Relaxed structures: Co2NiCuAl4

In Co2NiCuAl4, one Co atom in 8 (site 2 of 2) was replaced by Mn, Pd or Pt. All runs used one cell of 32 atoms, in which the atoms and the lattice relaxed.

Co2NiCuAl4 (Pmm2), relaxed in r2SCAN+SOC:
{"group": "Pmm2", "cell": {"a": 2.826, "b": 4.07, "c": 8.18}, "sites": [["Al", "1c", 0.5, 0, 0.259], ["Al", "1c", 0.5, 0, 0.7429], ["Al", "1d", 0.5, 0.5, 0.0012], ["Al", "1d", 0.5, 0.5, 0.497], ["Co", "1a", 0, 0, 0.4998], ["Co", "1b", 0, 0.5, 0.2509], ["Cu", "1a", 0, 0, 0.0038], ["Ni", "1b", 0, 0.5, 0.7453]]}

Co2NiCuAl4 (Pmm2), relaxed in HSE12s:
{"group": "Pmm2", "cell": {"a": 2.815, "b": 4.052, "c": 8.168}, "sites": [["Al", "1c", 0.5, 0, 0.2619], ["Al", "1c", 0.5, 0, 0.7409], ["Al", "1d", 0.5, 0.5, 0.0006], ["Al", "1d", 0.5, 0.5, 0.4967], ["Co", "1a", 0, 0, 0.4976], ["Co", "1b", 0, 0.5, 0.2534], ["Cu", "1a", 0, 0, 0.0083], ["Ni", "1b", 0, 0.5, 0.7406]]}

Mn substituting for Co (site 2 of 2) in Co2NiCuAl4 (Pmm2), 1 in 8, relaxed in r2SCAN:
{"group": "Fmm2", "cell": {"a": 8.129, "b": 11.377, "c": 16.346}, "sites": [["Al", "8c", 0, 0.1242, 0.3701], ["Al", "8c", 0, 0.1248, 0.1288], ["Al", "8c", 0, 0.1251, 0.87], ["Al", "8c", 0, 0.1251, 0.6291], ["Al", "16e", 0.2489, 0.1247, 0.2517], ["Al", "16e", 0.25, 0.1249, 0.4993], ["Co", "4a", 0, 0, 0.7499], ["Co", "8b", 0.25, 0.25, 0.3755], ["Co", "8c", 0, 0.247, 0.7501], ["Co", "8d", 0.2482, 0, 0.876], ["Cu", "4a", 0, 0, 0.5004], ["Cu", "4a", 0, 0, 0.9961], ["Cu", "8c", 0, 0.2498, 0.998], ["Mn", "4a", 0, 0, 0.249], ["Ni", "8b", 0.25, 0.25, 0.1264], ["Ni", "8d", 0.2485, 0, 0.6264]]}

Mn substituting for Co (site 2 of 2) in Co2NiCuAl4 (Pmm2), 1 in 8, relaxed in PBEsol:
{"group": "Fmm2", "cell": {"a": 8.129, "b": 11.358, "c": 16.342}, "sites": [["Al", "8c", 0, 0.1244, 0.3705], ["Al", "8c", 0, 0.1248, 0.1286], ["Al", "8c", 0, 0.1251, 0.8699], ["Al", "8c", 0, 0.1251, 0.6293], ["Al", "16e", 0.2495, 0.1249, 0.2518], ["Al", "16e", 0.2499, 0.1248, 0.4991], ["Co", "4a", 0, 0, 0.7496], ["Co", "8b", 0.25, 0.25, 0.3758], ["Co", "8c", 0, 0.2479, 0.7499], ["Co", "8d", 0.2488, 0, 0.876], ["Cu", "4a", 0, 0, 0.5009], ["Cu", "4a", 0, 0, 0.9962], ["Cu", "8c", 0, 0.2496, 0.9985], ["Mn", "4a", 0, 0, 0.249], ["Ni", "8b", 0.25, 0.25, 0.1258], ["Ni", "8d", 0.2489, 0, 0.6264]]}

Mn substituting for Co (site 2 of 2) in Co2NiCuAl4 (Pmm2), 1 in 8, relaxed in r2SCAN+SOC:
{"group": "Fmm2", "cell": {"a": 8.129, "b": 11.378, "c": 16.346}, "sites": [["Al", "8c", 0, 0.1242, 0.3701], ["Al", "8c", 0, 0.1248, 0.1289], ["Al", "8c", 0, 0.1251, 0.8701], ["Al", "8c", 0, 0.1251, 0.6291], ["Al", "16e", 0.2488, 0.1247, 0.2517], ["Al", "16e", 0.25, 0.1249, 0.4993], ["Co", "4a", 0, 0, 0.7499], ["Co", "8b", 0.25, 0.25, 0.3755], ["Co", "8c", 0, 0.247, 0.7501], ["Co", "8d", 0.2483, 0, 0.876], ["Cu", "4a", 0, 0, 0.5004], ["Cu", "4a", 0, 0, 0.9962], ["Cu", "8c", 0, 0.2498, 0.9981], ["Mn", "4a", 0, 0, 0.249], ["Ni", "8b", 0.25, 0.25, 0.1263], ["Ni", "8d", 0.2486, 0, 0.6264]]}

Mn substituting for Co (site 2 of 2) in Co2NiCuAl4 (Pmm2), 1 in 8, relaxed in HSE12s:
{"group": "Fmm2", "cell": {"a": 8.095, "b": 11.337, "c": 16.34}, "sites": [["Al", "8c", 0, 0.1236, 0.3681], ["Al", "8c", 0, 0.125, 0.1303], ["Al", "8c", 0, 0.1253, 0.8685], ["Al", "8c", 0, 0.1254, 0.6309], ["Al", "16e", 0.2481, 0.1245, 0.2517], ["Al", "16e", 0.2496, 0.125, 0.9993], ["Co", "4a", 0, 0, 0.7512], ["Co", "8b", 0.25, 0.25, 0.3746], ["Co", "8c", 0, 0.246, 0.7514], ["Co", "8d", 0.247, 0, 0.8754], ["Cu", "4a", 0, 0, 0.5], ["Cu", "4a", 0, 0, 0.9938], ["Cu", "8c", 0, 0.2497, 0.4957], ["Mn", "4a", 0, 0, 0.2494], ["Ni", "8b", 0.25, 0.25, 0.1286], ["Ni", "8d", 0.2467, 0, 0.6271]]}

Mn substituting for Co (site 2 of 2) in Co2NiCuAl4 (Pmm2), 1 in 8, relaxed in HSE06:
{"group": "Fmm2", "cell": {"a": 8.122, "b": 11.349, "c": 16.383}, "sites": [["Al", "8c", 0, 0.1237, 0.3685], ["Al", "8c", 0, 0.1246, 0.1301], ["Al", "8c", 0, 0.1253, 0.8687], ["Al", "8c", 0, 0.1254, 0.6305], ["Al", "16e", 0.248, 0.1245, 0.2518], ["Al", "16e", 0.2497, 0.1249, 0.9992], ["Co", "4a", 0, 0, 0.7507], ["Co", "8b", 0.25, 0.25, 0.375], ["Co", "8c", 0, 0.2462, 0.7509], ["Co", "8d", 0.2475, 0, 0.8757], ["Cu", "4a", 0, 0, 0.5006], ["Cu", "4a", 0, 0, 0.994], ["Cu", "8c", 0, 0.25, 0.4964], ["Mn", "4a", 0, 0, 0.2493], ["Ni", "8b", 0.25, 0.25, 0.1278], ["Ni", "8d", 0.247, 0, 0.6271]]}

Pd substituting for Co (site 2 of 2) in Co2NiCuAl4 (Pmm2), 1 in 8, relaxed in r2SCAN:
{"group": "Fmm2", "cell": {"a": 8.179, "b": 11.393, "c": 16.419}, "sites": [["Al", "8c", 0, 0.1249, 0.8707], ["Al", "8c", 0, 0.125, 0.6287], ["Al", "8c", 0, 0.1284, 0.3741], ["Al", "8c", 0, 0.1285, 0.1246], ["Al", "16e", 0.2425, 0.1279, 0.7515], ["Al", "16e", 0.2499, 0.125, 0.9994], ["Co", "4a", 0, 0, 0.7504], ["Co", "8b", 0.25, 0.25, 0.3747], ["Co", "8c", 0, 0.2485, 0.2502], ["Co", "8d", 0.2489, 0, 0.875], ["Cu", "4a", 0, 0, 0.4986], ["Cu", "4a", 0, 0, 0.998], ["Cu", "8c", 0, 0.2499, 0.9983], ["Ni", "8b", 0.25, 0.25, 0.1273], ["Ni", "8d", 0.2478, 0, 0.6263], ["Pd", "4a", 0, 0, 0.2498]]}

Pd substituting for Co (site 2 of 2) in Co2NiCuAl4 (Pmm2), 1 in 8, relaxed in PBEsol:
{"group": "Fmm2", "cell": {"a": 8.164, "b": 11.407, "c": 16.4}, "sites": [["Al", "8c", 0, 0.1249, 0.8705], ["Al", "8c", 0, 0.1249, 0.6289], ["Al", "8c", 0, 0.1284, 0.3739], ["Al", "8c", 0, 0.1285, 0.1248], ["Al", "16e", 0.2425, 0.128, 0.7517], ["Al", "16e", 0.2499, 0.125, 0.9992], ["Co", "4a", 0, 0, 0.7501], ["Co", "8b", 0.25, 0.25, 0.3751], ["Co", "8c", 0, 0.248, 0.2499], ["Co", "8d", 0.2491, 0, 0.8753], ["Cu", "4a", 0, 0, 0.4989], ["Cu", "4a", 0, 0, 0.9982], ["Cu", "8c", 0, 0.25, 0.9985], ["Ni", "8b", 0.25, 0.25, 0.1268], ["Ni", "8d", 0.2484, 0, 0.6261], ["Pd", "4a", 0, 0, 0.2496]]}

Pd substituting for Co (site 2 of 2) in Co2NiCuAl4 (Pmm2), 1 in 8, relaxed in r2SCAN+SOC:
{"group": "Fmm2", "cell": {"a": 8.18, "b": 11.388, "c": 16.423}, "sites": [["Al", "8c", 0, 0.1249, 0.8707], ["Al", "8c", 0, 0.125, 0.6287], ["Al", "8c", 0, 0.1284, 0.3741], ["Al", "8c", 0, 0.1284, 0.1246], ["Al", "16e", 0.2425, 0.1279, 0.7515], ["Al", "16e", 0.2499, 0.125, 0.9994], ["Co", "4a", 0, 0, 0.7504], ["Co", "8b", 0.25, 0.25, 0.3747], ["Co", "8c", 0, 0.2485, 0.2502], ["Co", "8d", 0.2489, 0, 0.875], ["Cu", "4a", 0, 0, 0.4986], ["Cu", "4a", 0, 0, 0.998], ["Cu", "8c", 0, 0.2499, 0.9983], ["Ni", "8b", 0.25, 0.25, 0.1273], ["Ni", "8d", 0.2479, 0, 0.6263], ["Pd", "4a", 0, 0, 0.2498]]}

Pd substituting for Co (site 2 of 2) in Co2NiCuAl4 (Pmm2), 1 in 8, relaxed in HSE12s:
{"group": "Fmm2", "cell": {"a": 8.164, "b": 11.329, "c": 16.404}, "sites": [["Al", "8c", 0, 0.1249, 0.8698], ["Al", "8c", 0, 0.125, 0.6292], ["Al", "8c", 0, 0.1288, 0.373], ["Al", "8c", 0, 0.1289, 0.1253], ["Al", "16e", 0.2423, 0.1277, 0.7516], ["Al", "16e", 0.2497, 0.125, 0.4997], ["Co", "4a", 0, 0, 0.7519], ["Co", "8b", 0.25, 0.25, 0.3733], ["Co", "8c", 0, 0.2494, 0.2514], ["Co", "8d", 0.2481, 0, 0.874], ["Cu", "4a", 0, 0, 0.4962], ["Cu", "4a", 0, 0, 0.9969], ["Cu", "8c", 0, 0.2494, 0.9964], ["Ni", "8b", 0.25, 0.25, 0.1295], ["Ni", "8d", 0.2463, 0, 0.6278], ["Pd", "4a", 0, 0, 0.2505]]}

Pd substituting for Co (site 2 of 2) in Co2NiCuAl4 (Pmm2), 1 in 8, relaxed in HSE06:
{"group": "Fmm2", "cell": {"a": 8.189, "b": 11.338, "c": 16.457}, "sites": [["Al", "8c", 0, 0.1249, 0.8699], ["Al", "8c", 0, 0.1249, 0.6292], ["Al", "8c", 0, 0.1287, 0.3732], ["Al", "8c", 0, 0.1288, 0.125], ["Al", "16e", 0.2423, 0.1279, 0.7517], ["Al", "16e", 0.2499, 0.125, 0.4994], ["Co", "4a", 0, 0, 0.7513], ["Co", "8b", 0.25, 0.25, 0.3738], ["Co", "8c", 0, 0.2491, 0.2509], ["Co", "8d", 0.2485, 0, 0.8743], ["Cu", "4a", 0, 0, 0.4971], ["Cu", "4a", 0, 0, 0.997], ["Cu", "8c", 0, 0.2496, 0.997], ["Ni", "8b", 0.25, 0.25, 0.1289], ["Ni", "8d", 0.2469, 0, 0.6274], ["Pd", "4a", 0, 0, 0.2502]]}

Pt substituting for Co (site 2 of 2) in Co2NiCuAl4 (Pmm2), 1 in 8, relaxed in r2SCAN:
{"group": "Fmm2", "cell": {"a": 8.186, "b": 11.385, "c": 16.432}, "sites": [["Al", "8c", 0, 0.1248, 0.8707], ["Al", "8c", 0, 0.1249, 0.6287], ["Al", "8c", 0, 0.1288, 0.1242], ["Al", "8c", 0, 0.1288, 0.3747], ["Al", "16e", 0.2419, 0.1282, 0.7515], ["Al", "16e", 0.2499, 0.1248, 0.4993], ["Co", "4a", 0, 0, 0.7504], ["Co", "8b", 0.25, 0.25, 0.3748], ["Co", "8c", 0, 0.248, 0.2503], ["Co", "8d", 0.2494, 0, 0.8746], ["Cu", "4a", 0, 0, 0.4987], ["Cu", "4a", 0, 0, 0.9978], ["Cu", "8c", 0, 0.2497, 0.9984], ["Ni", "8b", 0.25, 0.25, 0.127], ["Ni", "8d", 0.2483, 0, 0.6266], ["Pt", "4a", 0, 0, 0.2498]]}

Pt substituting for Co (site 2 of 2) in Co2NiCuAl4 (Pmm2), 1 in 8, relaxed in PBEsol:
{"group": "Fmm2", "cell": {"a": 8.172, "b": 11.399, "c": 16.415}, "sites": [["Al", "8c", 0, 0.1248, 0.8705], ["Al", "8c", 0, 0.1248, 0.6289], ["Al", "8c", 0, 0.1289, 0.3745], ["Al", "8c", 0, 0.1289, 0.1243], ["Al", "16e", 0.2417, 0.1284, 0.7517], ["Al", "16e", 0.2499, 0.1247, 0.4992], ["Co", "4a", 0, 0, 0.75], ["Co", "8b", 0.25, 0.25, 0.3753], ["Co", "8c", 0, 0.2474, 0.2499], ["Co", "8d", 0.2497, 0, 0.8749], ["Cu", "4a", 0, 0, 0.499], ["Cu", "4a", 0, 0, 0.998], ["Cu", "8c", 0, 0.2498, 0.9986], ["Ni", "8b", 0.25, 0.25, 0.1265], ["Ni", "8d", 0.2489, 0, 0.6265], ["Pt", "4a", 0, 0, 0.2495]]}

Pt substituting for Co (site 2 of 2) in Co2NiCuAl4 (Pmm2), 1 in 8, relaxed in r2SCAN+SOC:
{"group": "Fmm2", "cell": {"a": 8.187, "b": 11.379, "c": 16.434}, "sites": [["Al", "8c", 0, 0.1248, 0.8707], ["Al", "8c", 0, 0.1249, 0.6287], ["Al", "8c", 0, 0.1287, 0.1243], ["Al", "8c", 0, 0.1288, 0.3746], ["Al", "16e", 0.242, 0.1282, 0.7515], ["Al", "16e", 0.2499, 0.1248, 0.4993], ["Co", "4a", 0, 0, 0.7503], ["Co", "8b", 0.25, 0.25, 0.3748], ["Co", "8c", 0, 0.2479, 0.2503], ["Co", "8d", 0.2495, 0, 0.8746], ["Cu", "4a", 0, 0, 0.4988], ["Cu", "4a", 0, 0, 0.9978], ["Cu", "8c", 0, 0.2497, 0.9984], ["Ni", "8b", 0.25, 0.25, 0.127], ["Ni", "8d", 0.2485, 0, 0.6267], ["Pt", "4a", 0, 0, 0.2498]]}

Pt substituting for Co (site 2 of 2) in Co2NiCuAl4 (Pmm2), 1 in 8, relaxed in HSE12s:
{"group": "Fmm2", "cell": {"a": 8.17, "b": 11.322, "c": 16.417}, "sites": [["Al", "8c", 0, 0.1247, 0.8696], ["Al", "8c", 0, 0.1248, 0.6293], ["Al", "8c", 0, 0.1289, 0.1249], ["Al", "8c", 0, 0.1292, 0.3737], ["Al", "16e", 0.2419, 0.1279, 0.7515], ["Al", "16e", 0.2497, 0.1248, 0.4997], ["Co", "4a", 0, 0, 0.7517], ["Co", "8b", 0.25, 0.25, 0.3736], ["Co", "8c", 0, 0.2487, 0.2515], ["Co", "8d", 0.249, 0, 0.8735], ["Cu", "4a", 0, 0, 0.4968], ["Cu", "4a", 0, 0, 0.9959], ["Cu", "8c", 0, 0.2493, 0.9966], ["Ni", "8b", 0.25, 0.25, 0.1289], ["Ni", "8d", 0.2471, 0, 0.6284], ["Pt", "4a", 0, 0, 0.2507]]}

Pt substituting for Co (site 2 of 2) in Co2NiCuAl4 (Pmm2), 1 in 8, relaxed in HSE06:
{"group": "Fmm2", "cell": {"a": 8.197, "b": 11.328, "c": 16.468}, "sites": [["Al", "8c", 0, 0.1247, 0.8699], ["Al", "8c", 0, 0.1248, 0.6291], ["Al", "8c", 0, 0.1289, 0.1246], ["Al", "8c", 0, 0.1292, 0.3739], ["Al", "16e", 0.2419, 0.1281, 0.7517], ["Al", "16e", 0.2498, 0.1248, 0.4994], ["Co", "4a", 0, 0, 0.7512], ["Co", "8b", 0.25, 0.25, 0.374], ["Co", "8c", 0, 0.2485, 0.251], ["Co", "8d", 0.2493, 0, 0.8739], ["Cu", "4a", 0, 0, 0.4975], ["Cu", "4a", 0, 0, 0.9965], ["Cu", "8c", 0, 0.2494, 0.9972], ["Ni", "8b", 0.25, 0.25, 0.1285], ["Ni", "8d", 0.2478, 0, 0.628], ["Pt", "4a", 0, 0, 0.2503]]}
